Relaxed structures: NiFe

The crystal structure of NiFe was changed from P4mm to CuPt type, Cmmm or P4/mmm. The composition was held, and the atoms and the lattice relaxed within each structure's symmetry.

NiFe (P4mm), spin-polarized, relaxed in LDA (SIESTA):
{"group": "P4mm", "cell": {"a": 2.414, "c": 14.129}, "sites": [["Fe", "1a", 0, 0, 0.0046], ["Fe", "1b", 0.5, 0.5, 0.3744], ["Fe", "1b", 0.5, 0.5, 0.6233], ["Fe", "1b", 0.5, 0.5, 0.8725], ["Ni", "1a", 0, 0, 0.2512], ["Ni", "1a", 0, 0, 0.4987], ["Ni", "1a", 0, 0, 0.748], ["Ni", "1b", 0.5, 0.5, 0.1273]]}

NiFe (R-3m), spin-polarized, relaxed in LDA (SIESTA):
{"group": "R-3m", "cell": {"a": 2.433, "c": 12.067}, "sites": [["Fe", "3a", 0, 0, 0], ["Ni", "3b", 0, 0, 0.5]]}
